Relaxed structures: TaMoN2

One point defect at a time was put into TaMoN2: Ta-on-Mo antisite; Ta vacancy; N interstitial. The perfect cell has 36 atoms. Its lattice was held, and the atoms relaxed.

A neutral Ta-on-Mo antisite in TaMoN2 (P-3m1), 36-atom cell, relaxed in LDA (Quantum ESPRESSO):
{"group": "R-3m", "cell": {"a": 8.548, "c": 17.083}, "sites": [["Mo", "6c", 0, 0, 0.1669], ["Mo", "18g", 0, 0.3372, 0.5], ["N", "18h", 0.1106, 0.5553, 0.0845], ["N", "18h", 0.1109, 0.2218, 0.7504], ["N", "18h", 0.1111, 0.2221, 0.0841], ["Ta", "3a", 0, 0, 0], ["Ta", "3b", 0, 0, 0.5], ["Ta", "6c", 0, 0, 0.3329], ["Ta", "18f", 0, 0.3331, 0]]}

A neutral Ta vacancy in TaMoN2 (P-3m1), 36-atom cell, relaxed in LDA (Quantum ESPRESSO):
{"group": "R-3m", "cell": {"a": 8.548, "c": 17.083}, "sites": [["Mo", "3a", 0, 0, 0], ["Mo", "6c", 0, 0, 0.3395], ["Mo", "18f", 0, 0.3356, 0], ["N", "18h", 0.1071, 0.5536, 0.2508], ["N", "18h", 0.1083, 0.5541, 0.9174], ["N", "18h", 0.111, 0.2221, 0.9169], ["Ta", "6c", 0, 0, 0.1679], ["Ta", "18g", 0, 0.3295, 0.5]]}

A neutral N interstitial in TaMoN2 (P-3m1), 36-atom cell, relaxed in LDA (Quantum ESPRESSO):
{"group": "R3m", "cell": {"a": 8.548, "c": 17.083}, "sites": [["Mo", "9b", 0.0832, 0.5416, 0.7136], ["Mo", "9b", 0.1098, 0.2195, 0.7182], ["Mo", "9b", 0.1109, 0.2217, 0.3843], ["N", "3a", 0, 0, 0.0874], ["N", "3a", 0, 0, 0.1654], ["N", "3a", 0, 0, 0.4669], ["N", "3a", 0, 0, 0.8004], ["N", "9b", 0.2158, 0.1079, 0.2979], ["N", "9b", 0.2178, 0.1089, 0.6372], ["N", "9b", 0.2206, 0.4413, 0.6357], ["N", "18c", 0.0013, 0.3342, 0.7998], ["Ta", "9b", 0.0942, 0.5471, 0.8871], ["Ta", "9b", 0.1094, 0.2187, 0.8838], ["Ta", "9b", 0.1109, 0.2218, 0.5512]]}
